Relaxed structures: InAl2N3

Biaxial strain was applied to InAl2N3 in the (001) plane. Positive strain is tensile. Indices refer to the conventional cell of the ordered crystal (Imm2). The atoms and the rest of the lattice relaxed, so that the only stress is the imposed one.

InAl2N3 (Imm2), relaxed in r2SCAN (VASP):
{"group": "Imm2", "cell": {"a": 3.211, "b": 9.716, "c": 4.579}, "sites": [["Al", "4d", 0, 0.1704, 0.9987], ["In", "2b", 0, 0.5, 0.9968], ["N", "2a", 0, 0, 0.8047], ["N", "4d", 0, 0.3166, 0.7255]]}

InAl2N3 (Imm2), relaxed in PBEsol (VASP):
{"group": "Imm2", "cell": {"a": 3.216, "b": 9.72, "c": 4.576}, "sites": [["Al", "4d", 0, 0.1703, 0.0009], ["In", "2b", 0, 0.5, 0.0032], ["N", "2a", 0, 0, 0.1972], ["N", "4d", 0, 0.3173, 0.2739]]}

InAl2N3 (Imm2), +1.2% biaxial strain in the (001) plane, relaxed in r2SCAN (VASP):
{"group": "Imm2", "cell": {"a": 3.25, "b": 9.832, "c": 4.515}, "sites": [["Al", "4d", 0, 0.1704, 0.9988], ["In", "2b", 0, 0.5, 0.9965], ["N", "2a", 0, 0, 0.8058], ["N", "4d", 0, 0.3168, 0.725]]}

InAl2N3 (Imm2), +1.2% biaxial strain in the (001) plane, relaxed in PBEsol (VASP):
{"group": "Imm2", "cell": {"a": 3.255, "b": 9.836, "c": 4.51}, "sites": [["Al", "4d", 0, 0.1703, 0.9991], ["In", "2b", 0, 0.5, 0.9966], ["N", "2a", 0, 0, 0.8039], ["N", "4d", 0, 0.3175, 0.7256]]}

InAl2N3 (Imm2), +2.4% biaxial strain in the (001) plane, relaxed in r2SCAN (VASP):
{"group": "Imm2", "cell": {"a": 3.288, "b": 9.949, "c": 4.449}, "sites": [["Al", "4d", 0, 0.1704, 0.0012], ["In", "2b", 0, 0.5, 0.0038], ["N", "2a", 0, 0, 0.1929], ["N", "4d", 0, 0.317, 0.2755]]}

InAl2N3 (Imm2), +2.4% biaxial strain in the (001) plane, relaxed in PBEsol (VASP):
{"group": "Imm2", "cell": {"a": 3.293, "b": 9.953, "c": 4.441}, "sites": [["Al", "4d", 0, 0.1703, 0.0008], ["In", "2b", 0, 0.5, 0.0037], ["N", "2a", 0, 0, 0.1948], ["N", "4d", 0, 0.3177, 0.2749]]}

InAl2N3 (Imm2), +3.6% biaxial strain in the (001) plane, relaxed in r2SCAN (VASP):
{"group": "Imm2", "cell": {"a": 3.327, "b": 10.066, "c": 4.379}, "sites": [["Al", "4d", 0, 0.1705, 0.9989], ["In", "2b", 0, 0.5, 0.9959], ["N", "2a", 0, 0, 0.8084], ["N", "4d", 0, 0.3173, 0.7239]]}

InAl2N3 (Imm2), +3.6% biaxial strain in the (001) plane, relaxed in PBEsol (VASP):
{"group": "Imm2", "cell": {"a": 3.332, "b": 10.07, "c": 4.369}, "sites": [["Al", "4d", 0, 0.1703, 0.9993], ["In", "2b", 0, 0.5, 0.996], ["N", "2a", 0, 0, 0.8066], ["N", "4d", 0, 0.3179, 0.7244]]}

InAl2N3 (Imm2), +3.6% biaxial strain in the (001) plane, other dimensions held, relaxed in r2SCAN (VASP):
{"group": "Imm2", "cell": {"a": 3.327, "b": 10.066, "c": 4.579}, "sites": [["Al", "4d", 0, 0.1704, 0.9982], ["In", "2b", 0, 0.5, 0.998], ["N", "2a", 0, 0, 0.8052], ["N", "4d", 0, 0.317, 0.7252]]}

InAl2N3 (Imm2), +3.6% biaxial strain in the (001) plane, other dimensions held, relaxed in PBEsol (VASP):
{"group": "Imm2", "cell": {"a": 3.332, "b": 10.07, "c": 4.576}, "sites": [["Al", "4d", 0, 0.1702, 0.9985], ["In", "2b", 0, 0.5, 0.998], ["N", "2a", 0, 0, 0.8033], ["N", "4d", 0, 0.3177, 0.7258]]}
